Relaxed structures: In2Te5

In In2Te5, every In atom was replaced by Al, Ga or Tl. Each began in the structure of In2Te5, and the atoms and the lattice relaxed within its symmetry.

In2Te5 (Cmc21), relaxed in r2SCAN+rVV10 (VASP):
{"group": "Cmc2_1", "cell": {"a": 4.324, "b": 16.659, "c": 13.683}, "sites": [["In", "4a", 0, 0.116, 0.3358], ["In", "4a", 0, 0.4969, 0.5035], ["Te", "4a", 0, 0.1021, 0.5464], ["Te", "4a", 0, 0.1938, 0.9149], ["Te", "4a", 0, 0.2706, 0.265], ["Te", "4a", 0, 0.3404, 0.5668], ["Te", "4a", 0, 0.4893, 0.7928]]}

In2Te5 (Cmc21), relaxed in rev-vdW-DF2 (VASP):
{"group": "Cmc2_1", "cell": {"a": 4.349, "b": 16.527, "c": 13.54}, "sites": [["In", "4a", 0, 0.1154, 0.3341], ["In", "4a", 0, 0.4958, 0.5064], ["Te", "4a", 0, 0.1037, 0.5486], ["Te", "4a", 0, 0.1943, 0.9142], ["Te", "4a", 0, 0.2726, 0.2607], ["Te", "4a", 0, 0.3361, 0.57], ["Te", "4a", 0, 0.4923, 0.7912]]}

Al2Te5 (Cmc21), relaxed in r2SCAN+rVV10 (VASP):
{"group": "Cmc2_1", "cell": {"a": 4.168, "b": 16.036, "c": 13.835}, "sites": [["Al", "4a", 0, 0.1129, 0.3456], ["Al", "4a", 0, 0.4984, 0.9927], ["Te", "4a", 0, 0.0993, 0.539], ["Te", "4a", 0, 0.1934, 0.9155], ["Te", "4a", 0, 0.259, 0.2677], ["Te", "4a", 0, 0.3537, 0.5646], ["Te", "4a", 0, 0.485, 0.8001]]}

Al2Te5 (Cmc21), relaxed in rev-vdW-DF2 (VASP):
{"group": "Cmc2_1", "cell": {"a": 4.185, "b": 15.881, "c": 13.665}, "sites": [["Al", "4a", 0, 0.1135, 0.344], ["Al", "4a", 0, 0.5, 0.4946], ["Te", "4a", 0, 0.1001, 0.5412], ["Te", "4a", 0, 0.1938, 0.9153], ["Te", "4a", 0, 0.2618, 0.263], ["Te", "4a", 0, 0.3497, 0.5691], ["Te", "4a", 0, 0.4868, 0.7981]]}

Ga2Te5 (Cmc21), relaxed in r2SCAN+rVV10 (VASP):
{"group": "Cmc2_1", "cell": {"a": 4.169, "b": 16.088, "c": 13.55}, "sites": [["Ga", "4a", 0, 0.1129, 0.3399], ["Ga", "4a", 0, 0.4957, 0.9975], ["Te", "4a", 0, 0.1033, 0.5388], ["Te", "4a", 0, 0.1917, 0.9162], ["Te", "4a", 0, 0.2607, 0.266], ["Te", "4a", 0, 0.3558, 0.5678], ["Te", "4a", 0, 0.4863, 0.7991]]}

Ga2Te5 (Cmc21), relaxed in rev-vdW-DF2 (VASP):
{"group": "Cmc2_1", "cell": {"a": 4.199, "b": 15.958, "c": 13.407}, "sites": [["Ga", "4a", 0, 0.1133, 0.3385], ["Ga", "4a", 0, 0.4962, 0.9995], ["Te", "4a", 0, 0.1052, 0.5412], ["Te", "4a", 0, 0.1916, 0.9158], ["Te", "4a", 0, 0.2638, 0.2616], ["Te", "4a", 0, 0.3523, 0.5717], ["Te", "4a", 0, 0.488, 0.797]]}

Tl2Te5 (Cmc21), relaxed in rev-vdW-DF2 (VASP):
{"group": "Cmc2_1", "cell": {"a": 4.509, "b": 16.666, "c": 13.092}, "sites": [["Te", "4a", 0, 0.0994, 0.5517], ["Te", "4a", 0, 0.1961, 0.952], ["Te", "4a", 0, 0.2707, 0.6108], ["Te", "4a", 0, 0.3092, 0.2893], ["Te", "4a", 0, 0.4389, 0.7216], ["Tl", "4a", 0, 0.1364, 0.3343], ["Tl", "4a", 0, 0.4748, 0.4656]]}

Al2Te5 (Cmc21), held on the lattice of In2Te5, relaxed in r2SCAN+rVV10 (VASP):
{"group": "Cmc2_1", "cell": {"a": 4.328, "b": 16.649, "c": 13.669}, "sites": [["Al", "4a", 0, 0.1104, 0.3464], ["Al", "4a", 0, 0.4998, 0.9934], ["Te", "4a", 0, 0.0915, 0.5412], ["Te", "4a", 0, 0.1957, 0.9144], ["Te", "4a", 0, 0.2529, 0.2712], ["Te", "4a", 0, 0.3549, 0.5593], ["Te", "4a", 0, 0.4809, 0.7995]]}

Al2Te5 (Cmc21), held on the lattice of In2Te5, relaxed in rev-vdW-DF2 (VASP):
{"group": "Cmc2_1", "cell": {"a": 4.354, "b": 16.517, "c": 13.528}, "sites": [["Al", "4a", 0, 0.1106, 0.3445], ["Al", "4a", 0, 0.4995, 0.496], ["Te", "4a", 0, 0.0932, 0.5431], ["Te", "4a", 0, 0.196, 0.9138], ["Te", "4a", 0, 0.2552, 0.2666], ["Te", "4a", 0, 0.3516, 0.5631], ["Te", "4a", 0, 0.4829, 0.7982]]}
